Relaxed structures: CdTe5

A uniaxial stress strained CdTe5 along [010]. Positive strain is tensile. The atoms and the rest of the lattice relaxed, so that the only stress is the imposed one.

CdTe5 (Pmna), unstable to distortion according to a learned potential, relaxed in PBE+D3(BJ):
{"group": "Pmna", "cell": {"a": 7.889, "b": 6.118, "c": 7.669}, "sites": [["Cd", "2d", 0, 0.5, 0], ["Te", "2a", 0, 0, 0], ["Te", "4g", 0.25, 0.2749, 0.75], ["Te", "4h", 0, 0.2436, 0.459]]}

CdTe5 (Pmna), -0.5% uniaxial strain along [010], relaxed in PBE+D3(BJ):
{"group": "Pmna", "cell": {"a": 7.903, "b": 6.087, "c": 7.68}, "sites": [["Cd", "2d", 0, 0.5, 0], ["Te", "2a", 0, 0, 0], ["Te", "4g", 0.25, 0.2751, 0.75], ["Te", "4h", 0, 0.2436, 0.4594]]}

CdTe5 (Pmna), +0.5% uniaxial strain along [010], relaxed in PBE+D3(BJ):
{"group": "Pmna", "cell": {"a": 7.875, "b": 6.148, "c": 7.657}, "sites": [["Cd", "2d", 0, 0.5, 0], ["Te", "2a", 0, 0, 0], ["Te", "4g", 0.25, 0.2748, 0.75], ["Te", "4h", 0, 0.2436, 0.4586]]}

CdTe5 (Pmna), +1% uniaxial strain along [010], relaxed in PBE+D3(BJ):
{"group": "Pmna", "cell": {"a": 7.863, "b": 6.179, "c": 7.644}, "sites": [["Cd", "2d", 0, 0.5, 0], ["Te", "2a", 0, 0, 0], ["Te", "4g", 0.25, 0.2746, 0.75], ["Te", "4h", 0, 0.2437, 0.458]]}

CdTe5 (Pmna), +1% uniaxial strain along [010], other dimensions held, relaxed in PBE+D3(BJ):
{"group": "Pmna", "cell": {"a": 7.888, "b": 6.179, "c": 7.67}, "sites": [["Cd", "2d", 0, 0.5, 0], ["Te", "2a", 0, 0, 0], ["Te", "4g", 0.25, 0.274, 0.75], ["Te", "4h", 0, 0.2436, 0.4592]]}
